Relaxed structures: NiNbO4

Films of NiNbO4 were cut with (001) or (100) faces. Each has the bulk's composition, and bare surfaces. Indices refer to the conventional cell of the ordered crystal (C2/m). The in-plane lattice was held at the bulk's, and all atoms relaxed.

NiNbO4 (C2/m), relaxed in PBEsol:
{"group": "C2/m", "cell": {"a": 11.882, "b": 3.91, "c": 6.407, "beta": 107.19}, "sites": [["Nb", "4i", 0.1073, 0, 0.7325], ["Ni", "4i", 0.206, 0, 0.3238], ["O", "4i", 0.0576, 0, 0.3631], ["O", "4i", 0.1387, 0.5, 0.6995], ["O", "4i", 0.1451, 0, 0.0238], ["O", "4i", 0.2351, 0.5, 0.3655]]}

NiNbO4 (C2/m), relaxed in r2SCAN+rVV10:
{"group": "C2/m", "cell": {"a": 11.837, "b": 3.922, "c": 6.403, "beta": 107.15}, "sites": [["Nb", "4i", 0.1072, 0, 0.7343], ["Ni", "4i", 0.2069, 0, 0.3258], ["O", "4i", 0.0579, 0, 0.3632], ["O", "4i", 0.1379, 0.5, 0.6993], ["O", "4i", 0.1453, 0, 0.0254], ["O", "4i", 0.2346, 0.5, 0.3638]]}

The (001) surface of NiNbO4 (C2/m), 12.2 Å film, spin-polarized, relaxed in r2SCAN:
24
Lattice="3.9307 0 0 -1.9654 5.9368 0 0 0 23.5945" pbc="T T F"
O 0 1.809 6.378
O 1.965 4.103 6.437
Ni 0 3.702 6.646
O 0 5.617 6.718
Nb 0 0.122 7.075
O 0 3.539 8.577
O 0 0.258 8.875
Nb 0 3.659 10.327
O 1.965 4.132 10.556
Ni 0 0.073 10.712
O 0 1.894 10.955
O 0 5.709 10.965
O 0 3.782 12.639
O 1.965 5.904 12.629
Ni 0 5.603 12.882
O 1.965 1.545 13.038
Nb 0 2.017 13.267
O 0 5.418 14.72
O 0 2.137 15.017
Nb 0 5.554 16.519
O 0 0.06 16.876
Ni 0 1.974 16.948
O 1.965 1.573 17.158
O 0 3.867 17.216

The (001) surface of NiNbO4 (C2/m), 12.2 Å film, spin-polarized, relaxed in PBEsol (doubtful):
24
Lattice="3.9103 0 0 -1.9551 5.941 0 0 0 23.5945" pbc="T T F"
O 0 1.83 6.452
O 1.955 4.096 6.453
Ni 0 3.699 6.703
O 0 5.605 6.733
Nb 0 0.117 7.103
O 0 3.56 8.599
O 0 0.22 8.895
Nb 0 3.663 10.36
O 1.955 4.127 10.583
Ni 0 0.061 10.726
O 0 1.889 10.956
O 0 5.739 10.977
O 0 3.791 12.638
O 1.955 5.882 12.618
Ni 0 5.619 12.868
O 1.955 1.553 13.011
Nb 0 2.017 13.234
O 0 5.461 14.7
O 0 2.121 14.995
Nb 0 5.563 16.491
O 0 0.075 16.862
Ni 0 1.981 16.891
O 1.955 1.585 17.142
O 0 3.851 17.142

The (001) surface of NiNbO4 (C2/m), 12.2 Å film, spin-polarized, relaxed in r2SCAN+rVV10:
24
Lattice="3.9219 0 0 -1.9609 5.9186 0 0 0 23.5945" pbc="T T F"
O 0 1.803 6.38
O 1.961 4.083 6.449
Ni 0 3.687 6.652
O 0 5.599 6.727
Nb 0 0.12 7.085
O 0 3.522 8.578
O 0 0.259 8.883
Nb 0 3.647 10.328
O 1.961 4.115 10.56
Ni 0 0.072 10.717
O 0 1.886 10.963
O 0 5.697 10.962
O 0 3.773 12.631
O 1.961 5.881 12.633
Ni 0 5.587 12.877
O 1.961 1.544 13.035
Nb 0 2.012 13.266
O 0 5.4 14.711
O 0 2.137 15.016
Nb 0 5.539 16.51
O 0 0.06 16.868
Ni 0 1.972 16.942
O 1.961 1.576 17.146
O 0 3.856 17.215

The (100) surface of NiNbO4 (C2/m), 11.4 Å film, spin-polarized, relaxed in r2SCAN:
24
Lattice="3.9307 0 0 0 6.4179 0 0 0 23.0436" pbc="T T F"
O 0 2.395 6.501
O 1.965 4.311 6.745
Nb 0 4.273 7.029
O 0 6.112 7.437
Ni 0 1.45 8.065
O 1.965 1.589 8.434
O 0 3.336 8.773
Ni 1.965 3.374 9.173
O 1.965 5.115 9.773
O 0 0.751 9.853
Nb 1.965 0.408 10.25
O 1.965 2.563 10.936
O 1.965 0.338 12.108
Nb 1.965 2.493 12.794
O 0 2.15 13.19
O 1.965 4.204 13.27
Ni 1.965 5.945 13.87
O 0 5.982 14.27
O 1.965 1.312 14.609
Ni 0 1.451 14.979
O 0 3.207 15.606
Nb 0 5.046 16.014
O 1.965 5.008 16.298
O 0 0.506 16.543

The (100) surface of NiNbO4 (C2/m), 11.4 Å film, spin-polarized, relaxed in PBEsol (doubtful):
24
Lattice="3.9103 0 0 0 6.4078 0 0 0 23.0436" pbc="T T F"
O 0 2.403 6.546
O 1.955 4.327 6.735
Nb 0 4.271 7.068
O 0 6.11 7.479
Ni 0 1.451 8.096
O 1.955 1.624 8.46
O 0 3.323 8.821
Ni 1.955 3.377 9.184
O 1.955 5.1 9.77
O 0 0.742 9.878
Nb 1.955 0.41 10.253
O 1.955 2.555 10.929
O 1.955 0.341 12.114
Nb 1.955 2.486 12.79
O 0 2.154 13.166
O 1.955 4.204 13.274
Ni 1.955 5.927 13.86
O 0 5.981 14.223
O 1.955 1.273 14.583
Ni 0 1.446 14.947
O 0 3.194 15.564
Nb 0 5.033 15.975
O 1.955 4.977 16.308
O 0 0.493 16.498

The (100) surface of NiNbO4 (C2/m), 11.4 Å film, spin-polarized, relaxed in r2SCAN+rVV10:
24
Lattice="3.9219 0 0 0 6.4035 0 0 0 23.0436" pbc="T T F"
O 0 2.388 6.513
O 1.961 4.298 6.772
Nb 0 4.261 7.051
O 0 6.099 7.456
Ni 0 1.447 8.076
O 1.961 1.58 8.438
O 0 3.324 8.793
Ni 1.961 3.363 9.173
O 1.961 5.098 9.777
O 0 0.752 9.865
Nb 1.961 0.405 10.255
O 1.961 2.557 10.932
O 1.961 0.337 12.111
Nb 1.961 2.489 12.788
O 0 2.143 13.179
O 1.961 4.2 13.267
Ni 1.961 5.935 13.87
O 0 5.974 14.251
O 1.961 1.314 14.606
Ni 0 1.448 14.967
O 0 3.199 15.587
Nb 0 5.037 15.992
O 1.961 5 16.272
O 0 0.506 16.531
